Computed properties of Na2FeVO4 (C2/m)

Na2FeVO4 was built from Na2NiVO4 (C2/m; itself made from LiVO2 by substitution) by replacing Ni by Fe.

We optimised the atoms and lattice with plane-wave PBE in VASP, keeping the symmetry. For comparison we relaxed it with the machine-learned potential SevenNet-0.

Computing times, on virtual CPUs of a shared server
Method | k-points | One run
PBE (VASP) | 12×12×7 | 7.8 min on 16 CPUs
SevenNet-0 | n/a | 1 s on 1 CPU
One run is the wall time to compute the 8-atom cell from scratch, at fixed geometry with those k-points, plus any analysis of its bands, orbitals and charges, which differs between methods.

The density of states is a broadened average over interpolated bands, and can be 20% or more from the value at the Fermi level itself. In a related crystal, the density of states at E_F still moved on a denser k-mesh. PBE often misses the gap of magnetic compounds like this one. The spins were started parallel, and another order may lie lower.

The crystal is monoclinic (C2/m). Its primitive cell in JSON:
{"lattice_angstrom": [[5.4773, -1.5222, 0.01], [5.4773, 1.5222, 0.01], [-0.8756, 0.0, 5.1259]], "species": ["O", "O", "O", "O", "Na", "Na", "V", "Fe"], "fractional": [[0.1012, 0.1012, 0.8837], [0.8988, 0.8988, 0.1163], [0.6012, 0.6012, 0.343], [0.3988, 0.3988, 0.657], [0.7449, 0.7449, 0.7474], [0.2551, 0.2551, 0.2526], [0.5, 0.5, 0.0], [0.0, 0.0, 0.5]]}

Formation energy (eV/atom): PBE gives −1.752
Spin moment per atom (μB): PBE gives 0.62
Volume per atom (Å³): PBE gives 10.69, SevenNet-0 gives 11.03
Bulk modulus (GPa): SevenNet-0 gives 102
Density of states at E_F (states/eV per atom): PBE gives 0.60

It has no band gap in PBE, and the states at the Fermi level are mainly V d and Fe d.

At 0 K, SevenNet-0 finds no imaginary vibration in a supercell of 64 atoms.